Computed properties of RbFeZr2O6 (Amm2)

RbFeZr2O6 was modelled from KScTi2O6 (Cm; itself made from BaTiO3 by substitution) by replacing Ti by Zr, then replacing Sc by Fe, then replacing K by Rb.

How was it computed?
We optimised the atoms and lattice with plane-wave PBEsol, keeping the symmetry. We then ran the hybrid HSE06 on the result. For comparison we relaxed it with the machine-learned potential PET-OMat-S.

Computing times, on virtual CPUs of a shared Intel Xeon (Granite Rapids) server
Method | k-points | One run
PBEsol | 7×7×4 | 2.7 min on 2 CPUs
r2SCAN | 7×7×4 | 3.6 min on 2 CPUs
HSE06 | 4×4×2 | 91 s on 6 CPUs
PET-OMat-S | n/a | under 1 s on 1 CPU
One run is the wall time to compute the 10-atom cell from scratch, at fixed geometry with those k-points, plus any analysis of its bands, orbitals and charges, which differs between methods.

A machine-learned potential finds that this structure, once disturbed, distorts and gains at least 63 meV per atom. Bulk RbFeZr2O6 was computed with parallel spins. At its relaxed geometry under PBEsol, the lower of two antiparallel starts ends about 20 meV per magnetic atom lower, so the moment, gap and stability given are not the ground state's.

Where are the atoms?
Orthorhombic, Amm2 (No. 38), with a = 8.157 Å, b = 5.708 Å, c = 6.060 Å
O 8f (0.207, 0.277, 0.297), 2a (0, 0, 0.533), 2b (1/2, 0, 0.507)
Rb 2b (1/2, 0, 0.999)
Fe 2a (0, 0, 0.836)
Zr 4c (0.248, 0, 0.498)

Fe has 5 O at 1.83 to 2.12 Å.

What is known of its stability?
At 0 K, PET-OMat-S finds it unstable against strain.

What does the calculation predict?
Property | Method and value
Band gap (eV) | PBEsol gives 0.61, HSE06 gives 2.87
Formation energy (eV/atom) | PBEsol gives −2.413
Spin moment per atom (μB) | PBEsol gives 0.50, HSE06 gives 0.50
Volume per atom (Å³) | PBEsol gives 14.11, PET-OMat-S gives 14.67
Harmonic-mean hole mass (m_e) | PBEsol gives 2.15

In PBEsol the valence edge is mainly O p; the conduction edge is mainly Fe d.